Computed properties of Mn2MgB2 (Cmmm)

This crystal was derived from Mn2AlB2 (Cmmm) by replacing Al by Mg.

Method
The geometry is from PBEsol (VASP, 520 eV cutoff) under symmetry constraints. Values from the machine-learned potential SevenNet-l3i5 follow a separate relaxation.

Computing times, on virtual CPUs of a shared server
Method | k-points | One run
PBEsol (VASP) | 12×12×12 | 88 s on 1 CPU
SevenNet-l3i5 | n/a | under 1 s on 1 CPU
One run is the wall time to compute the 5-atom cell from scratch, at fixed geometry with those k-points, plus any analysis of its bands, orbitals and charges, which differs between methods.

The density of states is a broadened average over interpolated bands, and can be 20% or more from the value at the Fermi level itself. The properties listed below are for a state with no moment on Mn. The formation energy's elemental references include antiferromagnetic fcc Mn.

Structure
The crystal is orthorhombic (Cmmm). Its primitive cell in JSON:
{"lattice_angstrom": [[0.0, 0.0, 2.8537], [2.855, 0.0, 0.0], [1.4275, 5.9459, 0.0]], "species": ["B", "B", "Mg", "Mn", "Mn"], "fractional": [[0.0, 0.2056, 0.5888], [0.0, 0.7944, 0.4112], [0.0, 0.0, 0.0], [0.5, 0.6602, 0.6796], [0.5, 0.3398, 0.3204]]}

Properties
Formation energy (eV/atom): PBEsol gives −0.345, SevenNet-l3i5 gives −0.285
Volume per atom (Å³): PBEsol gives 9.69, SevenNet-l3i5 gives 10.05
Bulk modulus (GPa): SevenNet-l3i5 gives 124
Density of states at E_F (states/eV per atom): PBEsol gives 0.64

It has no band gap in PBEsol, and the states at the Fermi level are mainly Mn d.

Stability
At 0 K, SevenNet-l3i5 finds no imaginary vibration in a supercell of 20 atoms.